Relaxed structures: TlInP2

In strained TlInP2, one In atom in 9 was replaced by Si, Ge or Cd. All runs used one cell of 36 atoms, in which the atoms and the lattice normal to the strained plane relaxed.

TlInP2 (Cm), under -2% of biaxial strain in the (11-20) plane ({110} on the underlying cubic axes), relaxed in PBE:
{"group": "Cm", "cell": {"a": 7.245, "b": 4.33, "c": 7.243, "beta": 109.48}, "sites": [["In", "2a", 0.4991, 0.5, 0.0024], ["P", "2a", 0.3749, 0, 0.1181], ["P", "2a", 0.3782, 0.5, 0.6287], ["Tl", "2a", 0.4978, 0, 0.5008]]}

Si substituting for In in TlInP2 (Cm), under -2% of biaxial strain in the (11-20) plane ({110} on the underlying cubic axes), 1 in 9, relaxed in PBE:
36
Lattice="-6.035 -3.4154 -6.4609 6.035 3.4154 -6.4609 9.6589 -6.8307 0" pbc="T T T"
P 1.038 -0.776 -10.975
Tl 6.12 -6.821 -10.783
P 6.071 -4.234 -10.766
In 8.491 -3.454 -10.751
P 4.797 -0.838 -8.655
P 7.284 -7.665 -8.618
P 2.353 -4.271 -8.629
P 9.662 -4.258 -8.589
Tl -2.448 -3.427 -8.551
Tl 4.828 -3.439 -8.615
In 0.022 0.013 -8.649
In 7.201 0.013 -8.587
P 3.571 -7.922 -6.461
Tl 6.04 -6.912 -6.461
P -1.155 -4.26 -6.461
P 6.022 -4.301 -6.461
P 13.547 -4.168 -6.461
In 1.25 -3.386 -6.461
In 8.436 -3.449 -6.461
Si 15.688 -3.416 -6.461
P 8.368 -0.872 -6.461
P 1.192 -0.805 -6.461
Tl 3.688 0.009 -6.461
Tl 10.86 -0.03 -6.461
Tl -2.448 -3.427 -4.371
P 7.284 -7.665 -4.304
P 2.353 -4.271 -4.292
P 9.662 -4.258 -4.332
Tl 4.828 -3.439 -4.307
P 4.797 -0.838 -4.267
In 0.022 0.013 -4.273
In 7.201 0.013 -4.335
P 6.071 -4.234 -2.156
In 8.491 -3.454 -2.171
Tl 6.12 -6.821 -2.139
P 1.038 -0.776 -1.947

Ge substituting for In in TlInP2 (Cm), under -2% of biaxial strain in the (11-20) plane ({110} on the underlying cubic axes), 1 in 9, relaxed in PBE:
36
Lattice="-6.035 -3.4154 -6.4851 6.035 3.4154 -6.4851 9.6589 -6.8307 0" pbc="T T T"
P 1.083 -0.81 -10.918
Tl 6.093 -6.828 -10.811
P 6.061 -4.239 -10.804
In 8.479 -3.441 -10.792
P 2.358 -4.271 -8.653
P 4.818 -0.837 -8.673
In 0.02 0.004 -8.657
P 7.275 -7.666 -8.644
P 9.641 -4.264 -8.629
Tl -2.431 -3.431 -8.607
Tl 4.832 -3.436 -8.644
In 7.227 0.003 -8.632
P 3.564 -7.821 -6.485
Tl 6.041 -6.886 -6.485
P -1.169 -4.254 -6.485
P 6.036 -4.279 -6.485
P 13.454 -4.193 -6.485
Ge -6.027 -3.415 -6.485
In 1.242 -3.399 -6.485
In 8.45 -3.437 -6.485
P 8.379 -0.865 -6.485
P 1.187 -0.823 -6.485
Tl 3.678 0 -6.485
Tl 10.865 -0.025 -6.485
Tl -2.431 -3.431 -4.363
P 7.275 -7.666 -4.326
P 2.358 -4.271 -4.317
P 9.641 -4.264 -4.341
Tl 4.832 -3.436 -4.326
P 4.818 -0.837 -4.297
In 0.02 0.004 -4.313
In 7.227 0.003 -4.338
Tl 6.093 -6.828 -2.16
P 6.061 -4.239 -2.166
In 8.479 -3.441 -2.178
P 1.083 -0.81 -2.052

Cd substituting for In in TlInP2 (Cm), under -2% of biaxial strain in the (11-20) plane ({110} on the underlying cubic axes), 1 in 9, relaxed in PBE:
36
Lattice="-6.035 -3.4154 -6.4876 6.035 3.4154 -6.4876 9.6589 -6.8307 0" pbc="T T T"
P 6.054 -4.255 -10.811
In 1.246 -3.397 -10.806
P 1.154 -0.851 -10.808
Tl 3.609 -0.023 -10.794
P 7.257 -7.661 -8.65
P 9.594 -4.278 -8.658
In 0.027 -0.022 -8.658
In 2.438 -6.839 -8.629
P 2.37 -4.272 -8.647
Tl 12.074 -3.452 -8.626
Tl 4.84 -3.424 -8.648
P 4.868 -0.824 -8.639
P 3.56 -7.698 -6.488
Tl 6.007 -6.855 -6.488
Tl -1.191 -6.836 -6.488
P -1.195 -4.235 -6.488
P 6.063 -4.246 -6.488
P 13.325 -4.231 -6.488
Cd -5.981 -3.426 -6.488
In 1.227 -3.423 -6.488
In 8.478 -3.419 -6.488
P 1.157 -0.857 -6.488
P 8.408 -0.849 -6.488
Tl 3.625 0.015 -6.488
P 7.257 -7.661 -4.325
In 2.438 -6.839 -4.347
P 2.37 -4.272 -4.328
P 9.594 -4.278 -4.317
Tl 12.074 -3.452 -4.349
Tl 4.84 -3.424 -4.327
P 4.868 -0.824 -4.336
In 0.027 -0.022 -4.317
P 6.054 -4.255 -2.164
In 1.246 -3.397 -2.169
P 1.154 -0.851 -2.167
Tl 3.609 -0.023 -2.181
